Relaxed structures: Ga2AlSbAs2

Biaxial strain was applied to Ga2AlSbAs2 in the (001) plane. Positive strain is tensile. Indices refer to the conventional cell of the ordered crystal (Cm). The atoms and the rest of the lattice relaxed, so that the only stress is the imposed one.

Ga2AlSbAs2 (Cm), -2% biaxial strain in the (001) plane, relaxed in r2SCAN (VASP):
{"group": "Cm", "cell": {"a": 13.389, "b": 4.041, "c": 5.897, "beta": 114.87}, "sites": [["Al", "2a", 0.3248, 0, 0.311], ["As", "2a", 0.1683, 0, 0.419], ["As", "2a", 0.3307, 0.5, 0.08], ["Ga", "2a", 0.0016, 0, 0.0263], ["Ga", "2a", 0.1755, 0.5, 0.6646], ["Sb", "2a", 0.4991, 0, 0.7491]]}

Ga2AlSbAs2 (Cm), -2% biaxial strain in the (001) plane, relaxed in PBEsol (GPAW):
{"group": "Cm", "cell": {"a": 13.394, "b": 4.044, "c": 5.906, "beta": 114.84}, "sites": [["Al", "2a", 0.3253, 0, 0.3121], ["As", "2a", 0.1683, 0, 0.419], ["As", "2a", 0.3307, 0.5, 0.0806], ["Ga", "2a", 0.0016, 0, 0.0247], ["Ga", "2a", 0.1751, 0.5, 0.6651], ["Sb", "2a", 0.4989, 0, 0.7484]]}

Ga2AlSbAs2 (Cm), -2% biaxial strain in the (001) plane, relaxed in LDA (CP2K):
{"group": "Cm", "cell": {"a": 13.259, "b": 4.005, "c": 5.84, "beta": 114.87}, "sites": [["Al", "2a", 0.1747, 0.5, 0.6879], ["As", "2a", 0.1693, 0, 0.9199], ["As", "2a", 0.3318, 0.5, 0.581], ["Ga", "2a", 0.3248, 0, 0.3352], ["Ga", "2a", 0.4984, 0.5, 0.9749], ["Sb", "2a", 0.001, 0.5, 0.2511]]}

Ga2AlSbAs2 (Cm), -1% biaxial strain in the (001) plane, relaxed in r2SCAN (VASP):
{"group": "Cm", "cell": {"a": 13.525, "b": 4.082, "c": 5.86, "beta": 115.0}, "sites": [["Al", "2a", 0.1756, 0.5, 0.6893], ["As", "2a", 0.1688, 0, 0.9189], ["As", "2a", 0.3315, 0.5, 0.5811], ["Ga", "2a", 0.3247, 0, 0.3356], ["Ga", "2a", 0.499, 0.5, 0.9745], ["Sb", "2a", 0.0004, 0.5, 0.2506]]}

Ga2AlSbAs2 (Cm), -1% biaxial strain in the (001) plane, relaxed in PBEsol (GPAW):
{"group": "Cm", "cell": {"a": 13.531, "b": 4.086, "c": 5.865, "beta": 114.99}, "sites": [["Al", "2a", 0.1751, 0.5, 0.6881], ["As", "2a", 0.1687, 0, 0.9182], ["As", "2a", 0.3315, 0.5, 0.581], ["Ga", "2a", 0.3251, 0, 0.3352], ["Ga", "2a", 0.4989, 0.5, 0.9763], ["Sb", "2a", 0.0006, 0.5, 0.2513]]}

Ga2AlSbAs2 (Cm), -1% biaxial strain in the (001) plane, relaxed in LDA (CP2K):
{"group": "Cm", "cell": {"a": 13.394, "b": 4.046, "c": 5.802, "beta": 115.01}, "sites": [["Al", "2a", 0.1751, 0.5, 0.6881], ["As", "2a", 0.1687, 0, 0.9188], ["As", "2a", 0.3317, 0.5, 0.581], ["Ga", "2a", 0.325, 0, 0.3355], ["Ga", "2a", 0.4989, 0.5, 0.9758], ["Sb", "2a", 0.0005, 0.5, 0.2508]]}

Ga2AlSbAs2 (Cm), +1% biaxial strain in the (001) plane, relaxed in r2SCAN (VASP):
{"group": "Cm", "cell": {"a": 13.716, "b": 4.165, "c": 5.788, "beta": 114.51}, "sites": [["Al", "2a", 0.3237, 0, 0.337], ["As", "2a", 0.1686, 0, 0.9185], ["As", "2a", 0.3321, 0.5, 0.581], ["Ga", "2a", 0.0001, 0, 0.9766], ["Ga", "2a", 0.1751, 0.5, 0.6858], ["Sb", "2a", 0.0004, 0.5, 0.251]]}

Ga2AlSbAs2 (Cm), +1% biaxial strain in the (001) plane, relaxed in PBEsol (GPAW):
{"group": "Cm", "cell": {"a": 13.719, "b": 4.168, "c": 5.784, "beta": 114.47}, "sites": [["Al", "2a", 0.3241, 0, 0.3367], ["As", "2a", 0.1686, 0, 0.9183], ["As", "2a", 0.3323, 0.5, 0.5806], ["Ga", "2a", 0.0001, 0, 0.9782], ["Ga", "2a", 0.1746, 0.5, 0.6848], ["Sb", "2a", 0.0003, 0.5, 0.2514]]}

Ga2AlSbAs2 (Cm), +1% biaxial strain in the (001) plane, relaxed in LDA (CP2K):
{"group": "Cm", "cell": {"a": 13.577, "b": 4.128, "c": 5.727, "beta": 114.47}, "sites": [["Al", "2a", 0.3241, 0, 0.3368], ["As", "2a", 0.1684, 0, 0.918], ["As", "2a", 0.3323, 0.5, 0.5811], ["Ga", "2a", 0.0001, 0, 0.9778], ["Ga", "2a", 0.1747, 0.5, 0.6852], ["Sb", "2a", 0.0004, 0.5, 0.2511]]}

Ga2AlSbAs2 (Cm), +2% biaxial strain in the (001) plane, relaxed in r2SCAN (VASP):
{"group": "Cm", "cell": {"a": 13.755, "b": 4.206, "c": 5.752, "beta": 113.73}, "sites": [["Al", "2a", 0.3234, 0, 0.3366], ["As", "2a", 0.1687, 0, 0.9187], ["As", "2a", 0.3325, 0.5, 0.5808], ["Ga", "2a", 0.175, 0.5, 0.6857], ["Ga", "2a", 0.4998, 0.5, 0.9767], ["Sb", "2a", 0.0007, 0.5, 0.2514]]}

Ga2AlSbAs2 (Cm), +2% biaxial strain in the (001) plane, relaxed in PBEsol (GPAW):
{"group": "Cm", "cell": {"a": 13.756, "b": 4.209, "c": 5.744, "beta": 113.66}, "sites": [["Al", "2a", 0.3237, 0, 0.3362], ["As", "2a", 0.1687, 0, 0.9185], ["As", "2a", 0.3327, 0.5, 0.5804], ["Ga", "2a", 0.1745, 0.5, 0.6848], ["Ga", "2a", 0.4997, 0.5, 0.9781], ["Sb", "2a", 0.0007, 0.5, 0.252]]}

Ga2AlSbAs2 (Cm), +2% biaxial strain in the (001) plane, relaxed in LDA (CP2K):
{"group": "Cm", "cell": {"a": 13.614, "b": 4.169, "c": 5.69, "beta": 113.67}, "sites": [["Al", "2a", 0.3238, 0, 0.3363], ["As", "2a", 0.1685, 0, 0.9182], ["As", "2a", 0.3327, 0.5, 0.581], ["Ga", "2a", 0.1746, 0.5, 0.6851], ["Ga", "2a", 0.4997, 0.5, 0.9778], ["Sb", "2a", 0.0008, 0.5, 0.2516]]}

Ga2AlSbAs2 (Cm), +2% biaxial strain in the (001) plane, other dimensions held, relaxed in r2SCAN (VASP):
{"group": "Cm", "cell": {"a": 13.792, "b": 4.206, "c": 5.845, "beta": 114.3}, "sites": [["Al", "2a", 0.3236, 0, 0.3368], ["As", "2a", 0.1688, 0, 0.9188], ["As", "2a", 0.3322, 0.5, 0.5809], ["Ga", "2a", 0.1749, 0.5, 0.6858], ["Ga", "2a", 0.4999, 0.5, 0.977], ["Sb", "2a", 0.0005, 0.5, 0.2507]]}

Ga2AlSbAs2 (Cm), +2% biaxial strain in the (001) plane, other dimensions held, relaxed in PBEsol (GPAW):
{"group": "Cm", "cell": {"a": 13.799, "b": 4.209, "c": 5.846, "beta": 114.3}, "sites": [["Al", "2a", 0.324, 0, 0.3366], ["As", "2a", 0.1687, 0, 0.9185], ["As", "2a", 0.3324, 0.5, 0.5807], ["Ga", "2a", 0.1744, 0.5, 0.6847], ["Ga", "2a", 0.4999, 0.5, 0.9785], ["Sb", "2a", 0.0005, 0.5, 0.251]]}

Ga2AlSbAs2 (Cm), +2% biaxial strain in the (001) plane, other dimensions held, relaxed in LDA (CP2K):
{"group": "Cm", "cell": {"a": 13.654, "b": 4.169, "c": 5.786, "beta": 114.27}, "sites": [["Al", "2a", 0.3241, 0, 0.3366], ["As", "2a", 0.1686, 0, 0.9182], ["As", "2a", 0.3324, 0.5, 0.5813], ["Ga", "2a", 0.1745, 0.5, 0.685], ["Ga", "2a", 0.4999, 0.5, 0.9782], ["Sb", "2a", 0.0006, 0.5, 0.2507]]}
